Relaxed structures: EuFe4Sb12

One point defect at a time was put into EuFe4Sb12: Fe-on-Sb antisite; Fe interstitial; O interstitial. The perfect cell has 34 atoms. Its lattice was held, and the atoms relaxed.

EuFe4Sb12 (Im-3), spin-polarized, not the ground state, relaxed in PBEsol:
{"group": "Im-3", "cell": {"a": 9.056}, "sites": [["Eu", "2a", 0, 0, 0], ["Fe", "8c", 0.25, 0.25, 0.25], ["Sb", "24g", 0, 0.1629, 0.3345]]}

EuFe4Sb12 (Im-3), spin-polarized, not the ground state, relaxed in r2SCAN:
{"group": "Im-3", "cell": {"a": 9.165}, "sites": [["Eu", "2a", 0, 0, 0], ["Fe", "8c", 0.25, 0.25, 0.25], ["Sb", "24g", 0, 0.1609, 0.3356]]}

A neutral Fe-on-Sb antisite in EuFe4Sb12 (Im-3), 34-atom cell, spin-polarized, not the ground state, relaxed in PBEsol (doubtful):
34
Lattice="0 0 -9.0561 0 9.0561 0 9.0561 0 0" pbc="T T T"
Sb 0.02 3.048 -7.582
Sb 3.041 4.541 -7.555
Sb 5.985 4.512 -7.585
Sb 9.054 6.041 -7.587
Fe 6.776 2.161 -7.081
Fe 2.272 2.272 -6.787
Fe 2.269 6.803 -6.792
Fe 6.782 6.778 -6.799
Sb 4.562 1.473 -6.09
Sb 7.598 9.041 -6.067
Sb 1.483 0.01 -6.024
Sb 4.531 7.555 -5.996
Sb 7.498 2.976 -4.528
Sb 1.461 3.054 -4.528
Eu 4.446 4.536 -4.528
Sb 1.471 6.012 -4.528
Sb 7.529 5.951 -4.528
Sb 4.531 7.555 -3.06
Sb 1.483 0.01 -3.032
Sb 4.562 1.473 -2.966
Sb 7.598 9.041 -2.989
Fe 2.272 2.272 -2.269
Fe 2.269 6.803 -2.264
Fe 6.782 6.778 -2.257
Fe 6.776 2.161 -1.975
Sb 0.02 3.048 -1.474
Sb 3.041 4.541 -1.501
Sb 5.985 4.512 -1.471
Sb 9.054 6.041 -1.469
Eu 0.074 0.083 0
Sb 3.173 1.501 0
Fe 5.926 1.452 0
Sb 3.037 7.602 0
Sb 6.065 7.789 0

A neutral Fe-on-Sb antisite in EuFe4Sb12 (Im-3), 34-atom cell, spin-polarized, not the ground state, relaxed in r2SCAN (doubtful):
34
Lattice="0 0 -9.1655 0 9.1655 0 9.1655 0 0" pbc="T T T"
Sb 0.011 3.097 -7.697
Sb 6.019 4.547 -7.684
Sb 3.096 4.581 -7.665
Sb 0.005 6.087 -7.704
Fe 2.287 2.285 -6.861
Fe 6.878 2.274 -6.917
Fe 2.294 6.868 -6.876
Fe 6.87 6.859 -6.888
Sb 4.61 1.449 -6.22
Sb 4.584 7.649 -6.056
Sb 1.477 9.152 -6.079
Sb 7.715 9.157 -6.133
Sb 1.5 3.122 -4.583
Sb 7.689 3.136 -4.583
Eu 4.573 4.525 -4.583
Sb 1.511 6.059 -4.583
Sb 7.69 6.061 -4.583
Sb 4.584 7.649 -3.109
Sb 1.477 9.152 -3.086
Sb 7.715 9.157 -3.032
Sb 4.61 1.449 -2.945
Fe 2.287 2.285 -2.304
Fe 2.294 6.868 -2.29
Fe 6.87 6.859 -2.278
Fe 6.878 2.274 -2.249
Sb 0.011 3.097 -1.469
Sb 6.019 4.547 -1.481
Sb 3.096 4.581 -1.501
Sb 0.005 6.087 -1.461
Eu 0.027 0.059 0
Sb 3.11 1.447 0
Fe 5.924 1.562 0
Sb 3.095 7.682 0
Sb 6.091 7.899 0

A neutral Fe interstitial in EuFe4Sb12 (Im-3), 34-atom cell, spin-polarized, not the ground state, relaxed in PBEsol:
35
Lattice="0 0 -9.0561 0 9.0561 0 9.0561 0 0" pbc="T T T"
Fe 4.57 2.812 -7.736
Sb 0.042 3.114 -7.599
Sb 2.932 4.677 -7.573
Sb 6.209 4.677 -7.573
Sb 0.042 6.139 -7.594
Fe 2.373 2.332 -6.777
Fe 6.767 2.332 -6.777
Fe 2.299 6.879 -6.795
Fe 6.841 6.879 -6.795
Sb 1.507 0.061 -6.023
Sb 7.634 0.061 -6.023
Sb 4.57 7.514 -5.984
Sb 4.57 1.33 -5.752
Sb 1.528 3.129 -4.512
Sb 7.612 3.129 -4.512
Eu 4.57 4.512 -4.524
Sb 1.532 6.07 -4.52
Sb 7.608 6.07 -4.52
Sb 1.507 0.052 -3.058
Sb 7.633 0.052 -3.058
Sb 4.57 7.587 -3.041
Sb 4.57 1.538 -2.894
Fe 2.285 2.318 -2.269
Fe 6.855 2.318 -2.269
Fe 2.305 6.854 -2.258
Fe 6.836 6.854 -2.258
Sb 0.042 3.106 -1.484
Sb 3.086 4.581 -1.514
Sb 6.054 4.581 -1.514
Sb 0.042 6.087 -1.488
Eu 0.042 9.035 -0.065
Sb 2.899 1.467 -0.046
Sb 6.241 1.467 -0.046
Sb 3.08 7.64 -0.01
Sb 6.061 7.64 -0.01

A neutral Fe interstitial in EuFe4Sb12 (Im-3), 34-atom cell, spin-polarized, not the ground state, relaxed in r2SCAN (doubtful):
35
Lattice="0 0 -9.1655 0 9.1655 0 9.1655 0 0" pbc="T T T"
Fe 4.625 2.768 -7.786
Sb 0.043 3.213 -7.737
Sb 3.018 4.742 -7.689
Sb 6.233 4.742 -7.689
Sb 0.043 6.211 -7.695
Fe 2.389 2.352 -6.872
Fe 6.861 2.352 -6.872
Fe 2.331 6.952 -6.874
Fe 6.92 6.952 -6.874
Sb 1.516 0.034 -6.079
Sb 7.735 0.034 -6.079
Sb 4.625 7.603 -6.046
Sb 4.625 1.311 -5.788
Sb 1.529 3.185 -4.56
Sb 7.722 3.185 -4.56
Eu 4.625 4.582 -4.566
Sb 1.541 6.128 -4.581
Sb 7.709 6.128 -4.581
Sb 1.51 0.059 -3.104
Sb 7.74 0.059 -3.104
Sb 4.625 7.691 -3.095
Sb 4.625 1.57 -2.942
Fe 2.311 2.357 -2.299
Fe 6.94 2.357 -2.299
Fe 2.333 6.942 -2.295
Fe 6.917 6.942 -2.295
Sb 0.043 3.164 -1.499
Sb 3.14 4.649 -1.515
Sb 6.111 4.649 -1.515
Sb 0.043 6.161 -1.487
Sb 2.94 1.459 -0.056
Sb 6.311 1.459 -0.056
Eu 0.043 0.008 -0.047
Sb 3.131 7.741 -0.007
Sb 6.12 7.741 -0.007

A neutral O interstitial in EuFe4Sb12 (Im-3), 34-atom cell, spin-polarized, not the ground state, relaxed in PBEsol:
35
Lattice="0 0 -9.0561 0 9.0561 0 9.0561 0 0" pbc="T T T"
Sb 0.042 2.937 -7.69
Sb 0.042 6.121 -7.692
Sb 2.798 4.529 -7.524
Sb 6.343 4.529 -7.524
Fe 2.251 2.215 -6.852
Fe 6.89 2.215 -6.852
Fe 2.249 6.844 -6.854
Fe 6.891 6.844 -6.854
O 4.57 4.537 -6.567
Sb 4.57 1.487 -6.067
Sb 4.57 7.567 -6.069
Sb 1.493 0.001 -6.026
Sb 7.647 0.001 -6.026
Sb 1.549 3.044 -4.574
Sb 7.591 3.044 -4.574
Sb 1.55 6.012 -4.576
Sb 7.59 6.012 -4.576
Eu 4.57 4.518 -4.283
Sb 4.57 1.485 -3.094
Sb 4.57 7.564 -3.098
Sb 1.518 0 -3.046
Sb 7.622 0 -3.046
Fe 2.319 2.272 -2.302
Fe 6.821 2.272 -2.302
Fe 2.319 6.783 -2.303
Fe 6.821 6.783 -2.303
Sb 0.042 3.028 -1.556
Sb 0.042 6.027 -1.558
Sb 3.089 4.528 -1.438
Sb 6.051 4.528 -1.438
Eu 0.042 0.001 -0.038
Sb 3.074 1.465 -0.042
Sb 6.066 1.465 -0.042
Sb 3.074 7.592 -0.044
Sb 6.067 7.592 -0.044
